Relaxed structures: Hf6CNO

A uniaxial stress strained Hf6CNO along [1-100]. Positive strain is tensile. The atoms and the rest of the lattice relaxed, so that the only stress is the imposed one.

Hf6CNO (P312), -1.5% uniaxial strain along [1-100], relaxed in r2SCAN:
{"group": "C2", "cell": {"a": 5.629, "b": 9.567, "c": 5.156, "beta": 90.11}, "sites": [["C", "2b", 0, 0.6669, 0.5], ["Hf", "4c", 0.1632, 0.4994, 0.2534], ["Hf", "4c", 0.1651, 0.1674, 0.2559], ["Hf", "4c", 0.1685, 0.8332, 0.2551], ["N", "2b", 0, 0.3335, 0.5], ["O", "2a", 0, 0.9996, 0]]}

Hf6CNO (P312), -1.5% uniaxial strain along [1-100], relaxed in PBEsol:
{"group": "C2", "cell": {"a": 5.586, "b": 9.496, "c": 5.126, "beta": 90.16}, "sites": [["C", "2b", 0, 0.6669, 0.5], ["Hf", "4c", 0.1635, 0.4993, 0.2532], ["Hf", "4c", 0.1651, 0.1674, 0.2558], ["Hf", "4c", 0.1687, 0.8332, 0.255], ["N", "2b", 0, 0.3335, 0.5], ["O", "2a", 0, 0.9996, 0]]}

Hf6CNO (P312), -1.5% uniaxial strain along [1-100], relaxed in HSE06:
{"group": "C2", "cell": {"a": 5.636, "b": 9.58, "c": 5.165, "beta": 90.08}, "sites": [["C", "2b", 0, 0.6671, 0.5], ["Hf", "4c", 0.1627, 0.4997, 0.2543], ["Hf", "4c", 0.1655, 0.1673, 0.2566], ["Hf", "4c", 0.1687, 0.8331, 0.2556], ["N", "2b", 0, 0.3335, 0.5], ["O", "2a", 0, 0.9993, 0]]}

Hf6CNO (P312), -3% uniaxial strain along [1-100], relaxed in r2SCAN:
{"group": "C2", "cell": {"a": 5.65, "b": 9.422, "c": 5.18, "beta": 90.25}, "sites": [["C", "2b", 0, 0.6674, 0.5], ["Hf", "4c", 0.1614, 0.4998, 0.2514], ["Hf", "4c", 0.1639, 0.1667, 0.2567], ["Hf", "4c", 0.1685, 0.8335, 0.2551], ["N", "2b", 0, 0.3336, 0.5], ["O", "2a", 0, 0.999, 0]]}

Hf6CNO (P312), -3% uniaxial strain along [1-100], relaxed in PBEsol:
{"group": "C2", "cell": {"a": 5.606, "b": 9.351, "c": 5.153, "beta": 90.33}, "sites": [["C", "2b", 0, 0.6674, 0.5], ["Hf", "4c", 0.162, 0.4997, 0.2511], ["Hf", "4c", 0.1641, 0.1668, 0.2567], ["Hf", "4c", 0.1689, 0.8334, 0.255], ["N", "2b", 0, 0.3337, 0.5], ["O", "2a", 0, 0.9992, 0]]}

Hf6CNO (P312), -3% uniaxial strain along [1-100], relaxed in HSE06:
{"group": "C2", "cell": {"a": 5.657, "b": 9.434, "c": 5.187, "beta": 90.17}, "sites": [["C", "2b", 0, 0.6679, 0.5], ["Hf", "4c", 0.161, 0.5002, 0.2526], ["Hf", "4c", 0.1643, 0.1664, 0.2574], ["Hf", "4c", 0.1692, 0.8334, 0.2554], ["N", "2b", 0, 0.3336, 0.5], ["O", "2a", 0, 0.9985, 0]]}

Hf6CNO (P312), -4.5% uniaxial strain along [1-100], relaxed in r2SCAN:
{"group": "C2", "cell": {"a": 5.671, "b": 9.276, "c": 5.209, "beta": 90.43}, "sites": [["C", "2b", 0, 0.6681, 0.5], ["Hf", "4c", 0.1597, 0.5001, 0.2489], ["Hf", "4c", 0.1628, 0.1661, 0.2574], ["Hf", "4c", 0.1687, 0.8337, 0.2553], ["N", "2b", 0, 0.3336, 0.5], ["O", "2a", 0, 0.9984, 0]]}

Hf6CNO (P312), -4.5% uniaxial strain along [1-100], relaxed in PBEsol:
{"group": "C2", "cell": {"a": 5.625, "b": 9.207, "c": 5.184, "beta": 90.54}, "sites": [["C", "2b", 0, 0.6679, 0.5], ["Hf", "4c", 0.1607, 0.5, 0.2487], ["Hf", "4c", 0.1633, 0.1663, 0.2574], ["Hf", "4c", 0.1692, 0.8336, 0.2552], ["N", "2b", 0, 0.3337, 0.5], ["O", "2a", 0, 0.9986, 0]]}

Hf6CNO (P312), -4.5% uniaxial strain along [1-100], relaxed in HSE06:
{"group": "C2", "cell": {"a": 5.679, "b": 9.288, "c": 5.212, "beta": 90.32}, "sites": [["C", "2b", 0, 0.6685, 0.5], ["Hf", "4c", 0.1592, 0.5005, 0.2501], ["Hf", "4c", 0.163, 0.1657, 0.2581], ["Hf", "4c", 0.1695, 0.8337, 0.2554], ["N", "2b", 0, 0.3337, 0.5], ["O", "2a", 0, 0.9978, 0]]}

Hf6CNO (P312), -4.5% uniaxial strain along [1-100], other dimensions held, relaxed in r2SCAN:
{"group": "C2", "cell": {"a": 5.608, "b": 9.276, "c": 5.136, "beta": 90.0}, "sites": [["C", "2b", 0, 0.6676, 0.5], ["Hf", "4c", 0.1615, 0.4998, 0.249], ["Hf", "4c", 0.1639, 0.1663, 0.2561], ["Hf", "4c", 0.169, 0.8338, 0.2542], ["N", "2b", 0, 0.3337, 0.5], ["O", "2a", 0, 0.9989, 0]]}

Hf6CNO (P312), -4.5% uniaxial strain along [1-100], other dimensions held, relaxed in PBEsol:
{"group": "C2", "cell": {"a": 5.566, "b": 9.207, "c": 5.103, "beta": 90.0}, "sites": [["C", "2b", 0, 0.6675, 0.5], ["Hf", "4c", 0.1623, 0.4996, 0.2489], ["Hf", "4c", 0.1644, 0.1665, 0.256], ["Hf", "4c", 0.1696, 0.8338, 0.254], ["N", "2b", 0, 0.3338, 0.5], ["O", "2a", 0, 0.9991, 0]]}

Hf6CNO (P312), -4.5% uniaxial strain along [1-100], other dimensions held, relaxed in HSE06:
{"group": "C2", "cell": {"a": 5.615, "b": 9.288, "c": 5.145, "beta": 90.0}, "sites": [["C", "2b", 0, 0.668, 0.5], ["Hf", "4c", 0.1612, 0.5002, 0.2501], ["Hf", "4c", 0.164, 0.166, 0.2568], ["Hf", "4c", 0.1696, 0.8337, 0.2544], ["N", "2b", 0, 0.3338, 0.5], ["O", "2a", 0, 0.9984, 0]]}
